Relaxed structures: Cu2ZnGeSe4

Biaxial strain was applied to Cu2ZnGeSe4 in the (100) plane. Positive strain is tensile. The atoms and the rest of the lattice relaxed, so that the only stress is the imposed one.

Cu2ZnGeSe4 (I-4), -1.5% biaxial strain in the (100) plane, relaxed in LDA:
{"group": "C2", "cell": {"a": 7.791, "b": 10.781, "c": 5.417, "beta": 134.04}, "sites": [["Cu", "2a", 0, 0, 0], ["Cu", "2b", 0, 0.7513, 0.5], ["Ge", "2a", 0, 0.4999, 0], ["Se", "4c", 0.2429, 0.8743, 0.4939], ["Se", "4c", 0.2469, 0.6257, 0.9872], ["Zn", "2b", 0, 0.2488, 0.5]]}

Cu2ZnGeSe4 (I-4), -3% biaxial strain in the (100) plane, relaxed in LDA:
{"group": "C2", "cell": {"a": 7.806, "b": 10.617, "c": 5.335, "beta": 133.07}, "sites": [["Cu", "2a", 0, 0, 0], ["Cu", "2b", 0, 0.7529, 0.5], ["Ge", "2a", 0, 0.4999, 0], ["Se", "4c", 0.2447, 0.8741, 0.4943], ["Se", "4c", 0.2458, 0.6259, 0.9847], ["Zn", "2b", 0, 0.2471, 0.5]]}

Cu2ZnGeSe4 (I-4), -4.5% biaxial strain in the (100) plane, relaxed in LDA:
{"group": "C2", "cell": {"a": 7.823, "b": 10.453, "c": 5.252, "beta": 132.1}, "sites": [["Cu", "2a", 0, 0.9999, 0], ["Cu", "2b", 0, 0.7549, 0.5], ["Ge", "2a", 0, 0.4999, 0], ["Se", "4c", 0.2444, 0.6262, 0.9816], ["Se", "4c", 0.2467, 0.8739, 0.4948], ["Zn", "2b", 0, 0.245, 0.5]]}

Cu2ZnGeSe4 (I-4), -4.5% biaxial strain in the (100) plane, other dimensions held, relaxed in LDA:
{"group": "C2", "cell": {"a": 7.605, "b": 10.453, "c": 5.252, "beta": 133.68}, "sites": [["Cu", "2a", 0, 0.9998, 0], ["Cu", "2b", 0, 0.2476, 0.5], ["Ge", "2a", 0, 0.5001, 0], ["Se", "4c", 0.2435, 0.126, 0.9944], ["Se", "4c", 0.2469, 0.3741, 0.5077], ["Zn", "2b", 0, 0.7524, 0.5]]}
